Relaxed structures: MgLi3

In MgLi3, one Li atom in 24 was replaced by Al, Hg or Pb. All runs used one cell of 32 atoms, in which the atoms and the lattice relaxed.

MgLi3 (Pm-3m), relaxed in SOGGA (VASP):
{"group": "Pm-3m", "cell": {"a": 4.299}, "sites": [["Li", "3c", 0, 0.5, 0.5], ["Mg", "1a", 0, 0, 0]]}

MgLi3 (Pm-3m), relaxed in LDA (SIESTA):
{"group": "Pm-3m", "cell": {"a": 4.201}, "sites": [["Li", "3c", 0, 0.5, 0.5], ["Mg", "1a", 0, 0, 0]]}

Al substituting for Li in MgLi3 (Pm-3m), 1 in 24, relaxed in PBEsol (VASP):
{"group": "P4/mmm", "cell": {"a": 8.586, "c": 8.481}, "sites": [["Al", "1a", 0, 0, 0], ["Li", "1b", 0, 0, 0.5], ["Li", "1c", 0.5, 0.5, 0], ["Li", "1d", 0.5, 0.5, 0.5], ["Li", "2e", 0, 0.5, 0.5], ["Li", "2f", 0, 0.5, 0], ["Li", "8s", 0, 0.2408, 0.2463], ["Li", "8t", 0.2492, 0.5, 0.249], ["Mg", "4j", 0.2468, 0.2468, 0], ["Mg", "4k", 0.2517, 0.2517, 0.5]]}

Al substituting for Li in MgLi3 (Pm-3m), 1 in 24, relaxed in SOGGA (VASP):
{"group": "P4/mmm", "cell": {"a": 8.581, "c": 8.469}, "sites": [["Al", "1a", 0, 0, 0], ["Li", "1b", 0, 0, 0.5], ["Li", "1c", 0.5, 0.5, 0], ["Li", "1d", 0.5, 0.5, 0.5], ["Li", "2e", 0, 0.5, 0.5], ["Li", "2f", 0, 0.5, 0], ["Li", "8s", 0, 0.241, 0.2464], ["Li", "8t", 0.2491, 0.5, 0.2489], ["Mg", "4j", 0.2466, 0.2466, 0], ["Mg", "4k", 0.2516, 0.2516, 0.5]]}

Al substituting for Li in MgLi3 (Pm-3m), 1 in 24, relaxed in HSE06 (VASP):
{"group": "P4/mmm", "cell": {"a": 8.642, "c": 8.534}, "sites": [["Al", "1a", 0, 0, 0], ["Li", "1b", 0, 0, 0.5], ["Li", "1c", 0.5, 0.5, 0], ["Li", "1d", 0.5, 0.5, 0.5], ["Li", "2e", 0, 0.5, 0.5], ["Li", "2f", 0, 0.5, 0], ["Li", "8s", 0, 0.24, 0.247], ["Li", "8t", 0.2497, 0.5, 0.2485], ["Mg", "4j", 0.2457, 0.2457, 0], ["Mg", "4k", 0.2528, 0.2528, 0.5]]}

Al substituting for Li in MgLi3 (Pm-3m), 1 in 24, relaxed in LDA (SIESTA):
{"group": "P4/mmm", "cell": {"a": 8.428, "c": 8.245}, "sites": [["Al", "1a", 0, 0, 0], ["Li", "1b", 0, 0, 0.5], ["Li", "1c", 0.5, 0.5, 0], ["Li", "1d", 0.5, 0.5, 0.5], ["Li", "2e", 0, 0.5, 0.5], ["Li", "2f", 0, 0.5, 0], ["Li", "8s", 0, 0.2429, 0.2475], ["Li", "8t", 0.2498, 0.5, 0.2493], ["Mg", "4j", 0.2487, 0.2487, 0], ["Mg", "4k", 0.2517, 0.2517, 0.5]]}

Hg substituting for Li in MgLi3 (Pm-3m), 1 in 24, relaxed in PBEsol (VASP):
{"group": "P4/mmm", "cell": {"a": 8.6, "c": 8.465}, "sites": [["Hg", "1a", 0, 0, 0], ["Li", "1b", 0, 0, 0.5], ["Li", "1c", 0.5, 0.5, 0], ["Li", "1d", 0.5, 0.5, 0.5], ["Li", "2e", 0, 0.5, 0.5], ["Li", "2f", 0, 0.5, 0], ["Li", "8s", 0, 0.2408, 0.2473], ["Li", "8t", 0.2483, 0.5, 0.2473], ["Mg", "4j", 0.2449, 0.2449, 0], ["Mg", "4k", 0.2518, 0.2518, 0.5]]}

Hg substituting for Li in MgLi3 (Pm-3m), 1 in 24, relaxed in SOGGA (VASP):
{"group": "P4/mmm", "cell": {"a": 8.597, "c": 8.451}, "sites": [["Hg", "1a", 0, 0, 0], ["Li", "1b", 0, 0, 0.5], ["Li", "1c", 0.5, 0.5, 0], ["Li", "1d", 0.5, 0.5, 0.5], ["Li", "2e", 0, 0.5, 0.5], ["Li", "2f", 0, 0.5, 0], ["Li", "8s", 0, 0.241, 0.2474], ["Li", "8t", 0.2482, 0.5, 0.2472], ["Mg", "4j", 0.2446, 0.2446, 0], ["Mg", "4k", 0.2518, 0.2518, 0.5]]}

Hg substituting for Li in MgLi3 (Pm-3m), 1 in 24, relaxed in HSE06 (VASP):
{"group": "P4/mmm", "cell": {"a": 8.695, "c": 8.466}, "sites": [["Hg", "1a", 0, 0, 0], ["Li", "1b", 0, 0, 0.5], ["Li", "1c", 0.5, 0.5, 0], ["Li", "1d", 0.5, 0.5, 0.5], ["Li", "2e", 0, 0.5, 0.5], ["Li", "2f", 0, 0.5, 0], ["Li", "8s", 0, 0.2416, 0.2479], ["Li", "8t", 0.2482, 0.5, 0.2472], ["Mg", "4j", 0.2446, 0.2446, 0], ["Mg", "4k", 0.2528, 0.2528, 0.5]]}

Hg substituting for Li in MgLi3 (Pm-3m), 1 in 24, relaxed in LDA (SIESTA):
{"group": "P4/mmm", "cell": {"a": 8.416, "c": 8.246}, "sites": [["Hg", "1a", 0, 0, 0], ["Li", "1b", 0, 0, 0.5], ["Li", "1c", 0.5, 0.5, 0], ["Li", "1d", 0.5, 0.5, 0.5], ["Li", "2e", 0, 0.5, 0.5], ["Li", "2f", 0, 0.5, 0], ["Li", "8s", 0, 0.24, 0.2464], ["Li", "8t", 0.2488, 0.5, 0.248], ["Mg", "4j", 0.2467, 0.2467, 0], ["Mg", "4k", 0.2512, 0.2512, 0.5]]}

Pb substituting for Li in MgLi3 (Pm-3m), 1 in 24, relaxed in PBEsol (VASP):
{"group": "P4/mmm", "cell": {"a": 9.26, "c": 7.389}, "sites": [["Li", "1b", 0, 0, 0.5], ["Li", "1c", 0.5, 0.5, 0], ["Li", "1d", 0.5, 0.5, 0.5], ["Li", "2e", 0, 0.5, 0.5], ["Li", "2f", 0, 0.5, 0], ["Li", "8s", 0, 0.2442, 0.2521], ["Li", "8t", 0.2481, 0.5, 0.2458], ["Mg", "4j", 0.2486, 0.2486, 0], ["Mg", "4k", 0.2547, 0.2547, 0.5], ["Pb", "1a", 0, 0, 0]]}

Pb substituting for Li in MgLi3 (Pm-3m), 1 in 24, relaxed in N12 (VASP):
{"group": "P4/mmm", "cell": {"a": 9.335, "c": 7.393}, "sites": [["Li", "1b", 0, 0, 0.5], ["Li", "1c", 0.5, 0.5, 0], ["Li", "1d", 0.5, 0.5, 0.5], ["Li", "2e", 0, 0.5, 0.5], ["Li", "2f", 0, 0.5, 0], ["Li", "8s", 0, 0.2494, 0.2516], ["Li", "8t", 0.2499, 0.5, 0.2467], ["Mg", "4j", 0.2473, 0.2473, 0], ["Mg", "4k", 0.2528, 0.2528, 0.5], ["Pb", "1a", 0, 0, 0]]}

Pb substituting for Li in MgLi3 (Pm-3m), 1 in 24, relaxed in SOGGA (VASP):
{"group": "P4/mmm", "cell": {"a": 9.249, "c": 7.383}, "sites": [["Li", "1b", 0, 0, 0.5], ["Li", "1c", 0.5, 0.5, 0], ["Li", "1d", 0.5, 0.5, 0.5], ["Li", "2e", 0, 0.5, 0.5], ["Li", "2f", 0, 0.5, 0], ["Li", "8s", 0, 0.2442, 0.2523], ["Li", "8t", 0.2482, 0.5, 0.2458], ["Mg", "4j", 0.248, 0.248, 0], ["Mg", "4k", 0.2548, 0.2548, 0.5], ["Pb", "1a", 0, 0, 0]]}

Pb substituting for Li in MgLi3 (Pm-3m), 1 in 24, relaxed in HSE06 (VASP):
{"group": "P4/mmm", "cell": {"a": 9.227, "c": 7.581}, "sites": [["Li", "1b", 0, 0, 0.5], ["Li", "1c", 0.5, 0.5, 0], ["Li", "1d", 0.5, 0.5, 0.5], ["Li", "2e", 0, 0.5, 0.5], ["Li", "2f", 0, 0.5, 0], ["Li", "8s", 0, 0.243, 0.2555], ["Li", "8t", 0.2481, 0.5, 0.2436], ["Mg", "4j", 0.2463, 0.2463, 0], ["Mg", "4k", 0.2579, 0.2579, 0.5], ["Pb", "1a", 0, 0, 0]]}

Pb substituting for Li in MgLi3 (Pm-3m), 1 in 24, relaxed in LDA (SIESTA):
{"group": "P4/mmm", "cell": {"a": 9.012, "c": 7.357}, "sites": [["Li", "1b", 0, 0, 0.5], ["Li", "1c", 0.5, 0.5, 0], ["Li", "1d", 0.5, 0.5, 0.5], ["Li", "2e", 0, 0.5, 0.5], ["Li", "2f", 0, 0.5, 0], ["Li", "8s", 0, 0.2465, 0.2529], ["Li", "8t", 0.2487, 0.5, 0.2472], ["Mg", "4j", 0.2504, 0.2504, 0], ["Mg", "4k", 0.2543, 0.2543, 0.5], ["Pb", "1a", 0, 0, 0]]}
